Relaxed structures: ZrFe4Pd

In ZrFe4Pd, every Zr atom was replaced by Ti, Cr or Hf. Each began in the structure of ZrFe4Pd, and the atoms and the lattice relaxed within its symmetry.

ZrFe4Pd (F-43m), spin-polarized, relaxed in WC (Quantum ESPRESSO):
{"group": "F-43m", "cell": {"a": 6.8}, "sites": [["Fe", "16e", 0.1253, 0.1253, 0.6253], ["Pd", "4c", 0.25, 0.25, 0.25], ["Zr", "4a", 0, 0, 0]]}

ZrFe4Pd (F-43m), spin-polarized, relaxed in MS1 (VASP):
{"group": "F-43m", "cell": {"a": 6.886}, "sites": [["Fe", "16e", 0.1248, 0.1248, 0.6248], ["Pd", "4c", 0.25, 0.25, 0.25], ["Zr", "4a", 0, 0, 0]]}

ZrFe4Pd (F-43m), spin-polarized, relaxed in HSE06 (our DFT code):
{"group": "F-43m", "cell": {"a": 7.03}, "sites": [["Fe", "16e", 0.124, 0.124, 0.624], ["Pd", "4c", 0.25, 0.25, 0.25], ["Zr", "4a", 0, 0, 0]]}

TiFe4Pd (F-43m), spin-polarized, relaxed in PBEsol (our DFT code) (doubtful):
{"group": "F-43m", "cell": {"a": 6.626}, "sites": [["Fe", "16e", 0.1253, 0.1253, 0.6253], ["Pd", "4c", 0.25, 0.25, 0.25], ["Ti", "4a", 0, 0, 0]]}

TiFe4Pd (F-43m), spin-polarized, relaxed in MS1 (VASP) (doubtful):
{"group": "F-43m", "cell": {"a": 6.723}, "sites": [["Fe", "16e", 0.1257, 0.1257, 0.6257], ["Pd", "4c", 0.25, 0.25, 0.25], ["Ti", "4a", 0, 0, 0]]}

CrFe4Pd (F-43m), spin-polarized, relaxed in PBEsol (our DFT code) (doubtful):
{"group": "F-43m", "cell": {"a": 6.563}, "sites": [["Cr", "4a", 0, 0, 0], ["Fe", "16e", 0.1247, 0.1247, 0.6247], ["Pd", "4c", 0.25, 0.25, 0.25]]}

CrFe4Pd (F-43m), spin-polarized, relaxed in MS1 (VASP):
{"group": "F-43m", "cell": {"a": 6.742}, "sites": [["Cr", "4a", 0, 0, 0], ["Fe", "16e", 0.1255, 0.1255, 0.6255], ["Pd", "4c", 0.25, 0.25, 0.25]]}

CrFe4Pd (F-43m), spin-polarized, relaxed in HSE06 (our DFT code):
{"group": "F-43m", "cell": {"a": 6.957}, "sites": [["Cr", "4a", 0, 0, 0], ["Fe", "16e", 0.1262, 0.1262, 0.6262], ["Pd", "4c", 0.25, 0.25, 0.25]]}

HfFe4Pd (F-43m), spin-polarized, relaxed in WC (Quantum ESPRESSO):
{"group": "F-43m", "cell": {"a": 6.773}, "sites": [["Fe", "16e", 0.1254, 0.1254, 0.6254], ["Hf", "4a", 0, 0, 0], ["Pd", "4c", 0.25, 0.25, 0.25]]}

HfFe4Pd (F-43m), spin-polarized, relaxed in MS1 (VASP):
{"group": "F-43m", "cell": {"a": 6.814}, "sites": [["Fe", "16e", 0.1255, 0.1255, 0.6255], ["Hf", "4a", 0, 0, 0], ["Pd", "4c", 0.25, 0.25, 0.25]]}

TiFe4Pd (F-43m), held on the lattice of ZrFe4Pd, spin-polarized, relaxed in r2SCAN (our DFT code) (doubtful):
{"group": "F-43m", "cell": {"a": 6.934}, "sites": [["Fe", "16e", 0.1254, 0.1254, 0.6254], ["Pd", "4c", 0.25, 0.25, 0.25], ["Ti", "4a", 0, 0, 0]]}

TiFe4Pd (F-43m), held on the lattice of ZrFe4Pd, spin-polarized, relaxed in PBEsol (our DFT code) (doubtful):
{"group": "F-43m", "cell": {"a": 6.784}, "sites": [["Fe", "16e", 0.1259, 0.1259, 0.6259], ["Pd", "4c", 0.25, 0.25, 0.25], ["Ti", "4a", 0, 0, 0]]}

TiFe4Pd (F-43m), held on the lattice of ZrFe4Pd, spin-polarized, relaxed in MS1 (VASP) (doubtful):
{"group": "F-43m", "cell": {"a": 6.886}, "sites": [["Fe", "16e", 0.1251, 0.1251, 0.6251], ["Pd", "4c", 0.25, 0.25, 0.25], ["Ti", "4a", 0, 0, 0]]}
